Relaxed structures: ZrTiN2

Hydrostatic pressure was applied to ZrTiN2. The atoms and the lattice relaxed at each pressure.

ZrTiN2 (R-3m), at 5 GPa, relaxed in PBE (VASP):
{"group": "R-3m", "cell": {"a": 3.12, "c": 15.202}, "sites": [["N", "6c", 0, 0, 0.2556], ["Ti", "3a", 0, 0, 0], ["Zr", "3b", 0, 0, 0.5]]}

ZrTiN2 (R-3m), at 10 GPa, relaxed in PBE (VASP):
{"group": "R-3m", "cell": {"a": 3.102, "c": 15.12}, "sites": [["N", "6c", 0, 0, 0.2558], ["Ti", "3a", 0, 0, 0], ["Zr", "3b", 0, 0, 0.5]]}

ZrTiN2 (R-3m), at 20 GPa, relaxed in PBE (VASP):
{"group": "R-3m", "cell": {"a": 3.068, "c": 14.974}, "sites": [["N", "6c", 0, 0, 0.2562], ["Ti", "3a", 0, 0, 0], ["Zr", "3b", 0, 0, 0.5]]}
